Relaxed structures: LaMnSi2

Biaxial strain was applied to LaMnSi2 in the (010) plane. Positive strain is tensile. The atoms and the rest of the lattice relaxed, so that the only stress is the imposed one.

LaMnSi2 (Cmcm), -2% biaxial strain in the (010) plane, spin-polarized, relaxed in PBEsol:
{"group": "Cmcm", "cell": {"a": 4.025, "b": 17.813, "c": 3.912}, "sites": [["La", "4c", 0, 0.1028, 0.25], ["Mn", "4c", 0, 0.2492, 0.75], ["Si", "4c", 0, 0.3201, 0.25], ["Si", "4c", 0, 0.4634, 0.25]]}

LaMnSi2 (Cmcm), -1% biaxial strain in the (010) plane, spin-polarized, relaxed in PBEsol:
{"group": "Cmcm", "cell": {"a": 4.066, "b": 17.661, "c": 3.952}, "sites": [["La", "4c", 0, 0.103, 0.25], ["Mn", "4c", 0, 0.2493, 0.75], ["Si", "4c", 0, 0.3198, 0.25], ["Si", "4c", 0, 0.4633, 0.25]]}

LaMnSi2 (Cmcm), +1% biaxial strain in the (010) plane, spin-polarized, relaxed in PBEsol:
{"group": "Cmcm", "cell": {"a": 4.148, "b": 17.38, "c": 4.032}, "sites": [["La", "4c", 0, 0.1036, 0.25], ["Mn", "4c", 0, 0.2496, 0.75], ["Si", "4c", 0, 0.319, 0.25], ["Si", "4c", 0, 0.4635, 0.25]]}

LaMnSi2 (Cmcm), +2% biaxial strain in the (010) plane, spin-polarized, relaxed in PBEsol:
{"group": "Cmcm", "cell": {"a": 4.189, "b": 17.247, "c": 4.072}, "sites": [["La", "4c", 0, 0.1038, 0.25], ["Mn", "4c", 0, 0.2497, 0.75], ["Si", "4c", 0, 0.3186, 0.25], ["Si", "4c", 0, 0.4637, 0.25]]}

LaMnSi2 (Cmcm), +2% biaxial strain in the (010) plane, other dimensions held, spin-polarized, relaxed in PBEsol:
{"group": "Cmcm", "cell": {"a": 4.189, "b": 17.517, "c": 4.072}, "sites": [["La", "4c", 0, 0.1036, 0.25], ["Mn", "4c", 0, 0.2497, 0.75], ["Si", "4c", 0, 0.3185, 0.25], ["Si", "4c", 0, 0.4635, 0.25]]}
